Computed properties of Pt2TeSCl4 (P1)

Pt2TeSCl4 was built from PtTeCl2 (P-1) by replacing 50% of the Te by S in an ordered pattern.

r2SCAN+rVV10: meta-GGA DFT (VASP), gave the structure
HSE06: hybrid DFT (VASP), at the r2SCAN+rVV10 geometry
rev-vdW-DF2: plane-wave DFT (VASP), relaxed for itself

Computing times, on virtual CPUs of a shared Intel Xeon server
Method | k-points | One run
r2SCAN+rVV10 (VASP) | 6×4×4 | not given
rev-vdW-DF2 (VASP) | 6×4×4 | not given
GLLB-SC (GPAW) | 6×4×4 | 2.1 min on 2 CPUs
SCAN+rVV10 (VASP) | 6×4×4 | not given
DD-RSH-CAM (VASP) | 4×2×2 | not given
HSE06 (VASP) | 4×2×2 | not given
One run is the wall time to compute the 8-atom cell from scratch, at fixed geometry with those k-points, plus any analysis of its bands, orbitals and charges, which differs between methods. One run of DD-RSH-CAM (VASP) leaves out the run for its permittivity.

Spin-orbit coupling is left out of the properties listed below, though the crystal holds Pt and Te. The formation energy's elemental references include the S8 molecule.

Property | Method and value
Band gap (eV) | r2SCAN+rVV10 gives 1.68, HSE06 gives 2.35, rev-vdW-DF2 gives 1.30
Formation energy (eV/atom) | r2SCAN+rVV10 gives −0.569, rev-vdW-DF2 gives −0.505
Volume per atom (Å³) | r2SCAN+rVV10 gives 23.80, rev-vdW-DF2 gives 23.49
Bulk modulus (GPa) | r2SCAN+rVV10 gives 25, rev-vdW-DF2 gives 24

In r2SCAN+rVV10 the gap is indirect; the valence edge is mainly Pt d and Cl p. Local-orbital vdW-DF2 in the program SIESTA disagrees on the volume per atom, giving 26.73 Å³.

At 0 K, rev-vdW-DF2 finds no imaginary vibration at the zone centre. Its r2SCAN+rVV10 energy of mixing from PtTeCl2 and PtSCl2 in the P-1 structure is +13 meV/atom.

The crystal is triclinic (P1). Its primitive cell in POSCAR format:
Pt2TeSCl4
1.0
3.9939 0.0789 0.0457
1.1351 6.5798 0.0353
0.9663 2.175 7.2883
Cl S Te Pt
4 1 1 2
Direct
0.086 0.4694 0.1918
0.827 0.5236 0.7981
0.3338 0.7826 0.4367
0.6601 0.1924 0.5849
0.3951 0.0176 0.819
0.6942 0.0039 0.1912
0.2328 0.2483 0.9913
0.7709 0.7622 0.987